Sr2LaTaO6 (R-3)

This crystal was modelled from Pb2BiTaO6 (R-3; itself made from Ba2BiTaO6 by substitution) by replacing Pb by Sr, then replacing Bi by La.

How was it computed?
Structure relaxed by PBEsol in the program VASP. Also run on that structure: the hybrid PBE0 (VASP). Relaxed separately: the machine-learned potential SevenNet-l3i5.

Computing times, on virtual CPUs of a shared Intel Xeon server
Method | k-points | One run
PBEsol (VASP) | 5×5×5 | not given
r2SCAN (GPAW) | 5×5×5 | 62 min on 2 CPUs
PBE0 (VASP) | 3×3×3 | not given
SevenNet-l3i5 | n/a | under 1 s on 1 CPU
One run is the wall time to compute the 10-atom cell from scratch, at fixed geometry with those k-points, plus any analysis of its bands, orbitals and charges, which differs between methods.

A static permittivity above about 25 can be sensitive to the pseudopotential for Ta. Programs then differ by 10 to 40%, and two that agree can share an error.

Where are the atoms?
The crystal is trigonal (R-3). Its primitive cell in JSON:
{"lattice_angstrom": [[-3.0195, -1.7433, 4.7619], [3.0195, -1.7433, 4.7619], [0.0, 3.4867, 4.7619]], "species": ["O", "O", "O", "O", "O", "O", "Ta", "Sr", "Sr", "La"], "fractional": [[0.71, 0.1796, 0.3649], [0.1796, 0.3649, 0.71], [0.3649, 0.71, 0.1796], [0.29, 0.8204, 0.6351], [0.6351, 0.29, 0.8204], [0.8204, 0.6351, 0.29], [0.5, 0.5, 0.5], [0.7358, 0.7358, 0.7358], [0.2642, 0.2642, 0.2642], [0.0, 0.0, 0.0]]}

What is known of its stability?
At 0 K, PBEsol finds no imaginary vibration at the zone centre.

What does the calculation predict?
Property | PBEsol | PBE0 | SevenNet-l3i5
Band gap (eV) | 3.64 | 5.94 | n/a
Formation energy (eV/atom) | −3.187 | n/a | −3.097
Volume per atom (Å³) | 15.04 | n/a | 15.59
Mean static permittivity | 41.9 | n/a | n/a

In PBEsol the gap is indirect; the valence edge is mainly O p; the conduction edge is mainly Ta d and La d.